Relaxed structures: PbTi2SnO6

In PbTi2SnO6, every Ti atom was replaced by Al, Fe or Ru. Each began in the structure of PbTi2SnO6, and the atoms and the lattice relaxed within its symmetry.

PbTi2SnO6 (P4/mmm), unstable to distortion according to a learned potential, relaxed in LDA (VASP):
{"group": "P4/mmm", "cell": {"a": 3.88, "c": 7.759}, "sites": [["O", "1a", 0, 0, 0], ["O", "1b", 0, 0, 0.5], ["O", "4i", 0, 0.5, 0.2476], ["Pb", "1d", 0.5, 0.5, 0.5], ["Sn", "1c", 0.5, 0.5, 0], ["Ti", "2g", 0, 0, 0.2488]]}

PbAl2SnO6 (P4/mmm), unstable to distortion according to a learned potential, relaxed in LDA (VASP):
{"group": "P4/mmm", "cell": {"a": 3.718, "c": 7.326}, "sites": [["Al", "2g", 0, 0, 0.2452], ["O", "1a", 0, 0, 0], ["O", "1b", 0, 0, 0.5], ["O", "4i", 0, 0.5, 0.2232], ["Pb", "1d", 0.5, 0.5, 0.5], ["Sn", "1c", 0.5, 0.5, 0]]}

PbFe2SnO6 (P4/mmm), spin-polarized, unstable to distortion according to a learned potential, relaxed in LDA (VASP):
{"group": "P4/mmm", "cell": {"a": 3.745, "c": 7.445}, "sites": [["Fe", "2g", 0, 0, 0.2483], ["O", "1a", 0, 0, 0], ["O", "1b", 0, 0, 0.5], ["O", "4i", 0, 0.5, 0.2338], ["Pb", "1d", 0.5, 0.5, 0.5], ["Sn", "1c", 0.5, 0.5, 0]]}

PbRu2SnO6 (P4/mmm), unstable to distortion according to a learned potential, relaxed in LDA (VASP):
{"group": "P4/mmm", "cell": {"a": 3.892, "c": 7.728}, "sites": [["O", "1a", 0, 0, 0], ["O", "1b", 0, 0, 0.5], ["O", "4i", 0, 0.5, 0.2416], ["Pb", "1d", 0.5, 0.5, 0.5], ["Ru", "2g", 0, 0, 0.2496], ["Sn", "1c", 0.5, 0.5, 0]]}

PbAl2SnO6 (P4/mmm), held on the lattice of PbTi2SnO6, relaxed in LDA (VASP):
{"group": "P4/mmm", "cell": {"a": 3.88, "c": 7.759}, "sites": [["Al", "2g", 0, 0, 0.2392], ["O", "1a", 0, 0, 0], ["O", "1b", 0, 0, 0.5], ["O", "4i", 0, 0.5, 0.2206], ["Pb", "1d", 0.5, 0.5, 0.5], ["Sn", "1c", 0.5, 0.5, 0]]}
